Relaxed structures: In3AlN4

In In3AlN4, every Al atom was replaced by Sc or Ga. Each began in the structure of In3AlN4, and the atoms and the lattice relaxed within its symmetry.

In3AlN4 (Pc), relaxed in MS2 (VASP):
{"group": "Pc", "cell": {"a": 5.558, "b": 6.885, "c": 5.906, "beta": 90.13}, "sites": [["Al", "2a", 0.9986, 0.1187, 0.8316], ["In", "2a", 0.0011, 0.3642, 0.3335], ["In", "2a", 0.4972, 0.1157, 0.159], ["In", "2a", 0.4977, 0.3682, 0.6749], ["N", "2a", 0.1038, 0.0967, 0.1444], ["N", "2a", 0.1079, 0.353, 0.6922], ["N", "2a", 0.6129, 0.3705, 0.3315], ["N", "2a", 0.6608, 0.1225, 0.833]]}

In3AlN4 (Pc), relaxed in LDA (CP2K):
{"group": "Pc", "cell": {"a": 5.525, "b": 6.825, "c": 5.867, "beta": 90.09}, "sites": [["Al", "2a", 0.9981, 0.1186, 0.8318], ["In", "2a", 0.0008, 0.3652, 0.3334], ["In", "2a", 0.4968, 0.1163, 0.1591], ["In", "2a", 0.4981, 0.3683, 0.6747], ["N", "2a", 0.1044, 0.0984, 0.1455], ["N", "2a", 0.1089, 0.3533, 0.6905], ["N", "2a", 0.6136, 0.3708, 0.3319], ["N", "2a", 0.6593, 0.1222, 0.8331]]}

In3ScN4 (Pc), relaxed in r2SCAN (VASP):
{"group": "Pc", "cell": {"a": 5.649, "b": 7.081, "c": 6.14, "beta": 90.02}, "sites": [["In", "2a", 0.0022, 0.373, 0.1673], ["In", "2a", 0.4997, 0.1233, 0.3348], ["In", "2a", 0.5, 0.3742, 0.8324], ["N", "2a", 0.1136, 0.1188, 0.3369], ["N", "2a", 0.1149, 0.3704, 0.8294], ["N", "2a", 0.6173, 0.3741, 0.167], ["N", "2a", 0.6296, 0.1249, 0.6666], ["Sc", "2a", 0.0027, 0.1243, 0.6655]]}

In3ScN4 (Pc), relaxed in PBEsol (Quantum ESPRESSO):
{"group": "Pc", "cell": {"a": 5.618, "b": 7.035, "c": 6.1, "beta": 90.03}, "sites": [["In", "2a", 0.0021, 0.3726, 0.1672], ["In", "2a", 0.4994, 0.1231, 0.3351], ["In", "2a", 0.4997, 0.3741, 0.8324], ["N", "2a", 0.1135, 0.1183, 0.3372], ["N", "2a", 0.1146, 0.3701, 0.8289], ["N", "2a", 0.6173, 0.3739, 0.1671], ["N", "2a", 0.6307, 0.1249, 0.6667], ["Sc", "2a", 0.0026, 0.1241, 0.6654]]}

In3ScN4 (Pc), relaxed in MS2 (VASP):
{"group": "Pc", "cell": {"a": 5.646, "b": 7.094, "c": 6.145, "beta": 90.02}, "sites": [["In", "2a", 0.0028, 0.3733, 0.3324], ["In", "2a", 0.4993, 0.1238, 0.1657], ["In", "2a", 0.4999, 0.3745, 0.6674], ["N", "2a", 0.1133, 0.119, 0.1636], ["N", "2a", 0.115, 0.3709, 0.67], ["N", "2a", 0.6176, 0.3743, 0.333], ["N", "2a", 0.6287, 0.125, 0.8335], ["Sc", "2a", 0.0033, 0.1247, 0.8345]]}

In3ScN4 (Pc), relaxed in LDA (CP2K):
{"group": "Pc", "cell": {"a": 5.608, "b": 7.0, "c": 6.07, "beta": 90.03}, "sites": [["In", "2a", 0.0014, 0.3722, 0.1671], ["In", "2a", 0.4989, 0.1227, 0.3355], ["In", "2a", 0.499, 0.3738, 0.832], ["N", "2a", 0.1135, 0.1174, 0.3379], ["N", "2a", 0.1146, 0.3695, 0.8281], ["N", "2a", 0.6175, 0.3737, 0.1671], ["N", "2a", 0.6327, 0.1248, 0.6668], ["Sc", "2a", 0.0024, 0.1239, 0.6655]]}

In3GaN4 (Pc), relaxed in r2SCAN (VASP):
{"group": "Pc", "cell": {"a": 5.595, "b": 6.936, "c": 5.973, "beta": 90.03}, "sites": [["Ga", "2a", 0.9977, 0.1199, 0.8318], ["In", "2a", 0.4993, 0.1186, 0.1609], ["In", "2a", 0.4993, 0.3699, 0.6726], ["In", "2a", 0, 0.3673, 0.334], ["N", "2a", 0.1088, 0.1057, 0.1504], ["N", "2a", 0.1113, 0.3582, 0.6851], ["N", "2a", 0.6142, 0.372, 0.3323], ["N", "2a", 0.6495, 0.123, 0.8328]]}

In3GaN4 (Pc), relaxed in PBEsol (Quantum ESPRESSO):
{"group": "Pc", "cell": {"a": 5.575, "b": 6.901, "c": 5.946, "beta": 90.04}, "sites": [["Ga", "2a", 0.9977, 0.1198, 0.8319], ["In", "2a", 0.4987, 0.1189, 0.1611], ["In", "2a", 0.4991, 0.37, 0.6724], ["In", "2a", 0, 0.3678, 0.3339], ["N", "2a", 0.1092, 0.1064, 0.1508], ["N", "2a", 0.1117, 0.3586, 0.6844], ["N", "2a", 0.6149, 0.3721, 0.3323], ["N", "2a", 0.6487, 0.1229, 0.833]]}

In3GaN4 (Pc), relaxed in MS2 (VASP):
{"group": "Pc", "cell": {"a": 5.583, "b": 6.92, "c": 5.971, "beta": 90.22}, "sites": [["Ga", "2a", 0.9984, 0.1191, 0.8334], ["In", "2a", 0.0004, 0.3668, 0.3342], ["In", "2a", 0.4988, 0.3694, 0.6717], ["In", "2a", 0.4988, 0.1178, 0.1594], ["N", "2a", 0.1074, 0.1039, 0.1499], ["N", "2a", 0.11, 0.3564, 0.6872], ["N", "2a", 0.6137, 0.3717, 0.3315], ["N", "2a", 0.6524, 0.1229, 0.8328]]}

In3GaN4 (Pc), relaxed in LDA (CP2K):
{"group": "Pc", "cell": {"a": 5.567, "b": 6.873, "c": 5.922, "beta": 90.03}, "sites": [["Ga", "2a", 0.9976, 0.1194, 0.8319], ["In", "2a", 0.498, 0.1189, 0.1611], ["In", "2a", 0.4984, 0.3698, 0.6726], ["In", "2a", 0.9998, 0.3678, 0.3338], ["N", "2a", 0.1092, 0.106, 0.1505], ["N", "2a", 0.1119, 0.358, 0.6848], ["N", "2a", 0.6154, 0.3721, 0.3324], ["N", "2a", 0.6498, 0.1228, 0.833]]}

In3ScN4 (Pc), held on the lattice of In3AlN4, relaxed in r2SCAN (VASP):
{"group": "Pc", "cell": {"a": 5.553, "b": 6.891, "c": 5.915, "beta": 90.09}, "sites": [["In", "2a", 0.4979, 0.3744, 0.6683], ["In", "2a", 0.498, 0.1226, 0.1651], ["In", "2a", 0.9999, 0.372, 0.3324], ["N", "2a", 0.116, 0.1185, 0.1642], ["N", "2a", 0.1164, 0.3716, 0.6721], ["N", "2a", 0.6186, 0.3735, 0.3319], ["N", "2a", 0.6315, 0.1253, 0.8322], ["Sc", "2a", 0.0017, 0.1249, 0.8339]]}

In3ScN4 (Pc), held on the lattice of In3AlN4, relaxed in PBEsol (Quantum ESPRESSO):
{"group": "Pc", "cell": {"a": 5.538, "b": 6.859, "c": 5.898, "beta": 90.09}, "sites": [["In", "2a", 0.4976, 0.3744, 0.6683], ["In", "2a", 0.4978, 0.1223, 0.1648], ["In", "2a", 0.9999, 0.3715, 0.3326], ["N", "2a", 0.1159, 0.1178, 0.1637], ["N", "2a", 0.1162, 0.3714, 0.6725], ["N", "2a", 0.6187, 0.3733, 0.332], ["N", "2a", 0.6325, 0.1254, 0.8322], ["Sc", "2a", 0.0015, 0.1248, 0.834]]}

In3ScN4 (Pc), held on the lattice of In3AlN4, relaxed in MS2 (VASP):
{"group": "Pc", "cell": {"a": 5.558, "b": 6.885, "c": 5.906, "beta": 90.13}, "sites": [["In", "2a", 0.4968, 0.3746, 0.6691], ["In", "2a", 0.4975, 0.1224, 0.1658], ["In", "2a", 0.9991, 0.3724, 0.3312], ["N", "2a", 0.1166, 0.1187, 0.1644], ["N", "2a", 0.1167, 0.372, 0.6707], ["N", "2a", 0.6188, 0.3734, 0.3326], ["N", "2a", 0.632, 0.1256, 0.8327], ["Sc", "2a", 0.0024, 0.1252, 0.8335]]}

In3ScN4 (Pc), held on the lattice of In3AlN4, relaxed in LDA (CP2K):
{"group": "Pc", "cell": {"a": 5.525, "b": 6.825, "c": 5.867, "beta": 90.09}, "sites": [["In", "2a", 0.4968, 0.3742, 0.6687], ["In", "2a", 0.4973, 0.1217, 0.1642], ["In", "2a", 0.9992, 0.3708, 0.3327], ["N", "2a", 0.1159, 0.1168, 0.1629], ["N", "2a", 0.1161, 0.371, 0.6734], ["N", "2a", 0.6187, 0.3729, 0.3319], ["N", "2a", 0.6346, 0.1254, 0.8321], ["Sc", "2a", 0.0015, 0.1246, 0.834]]}
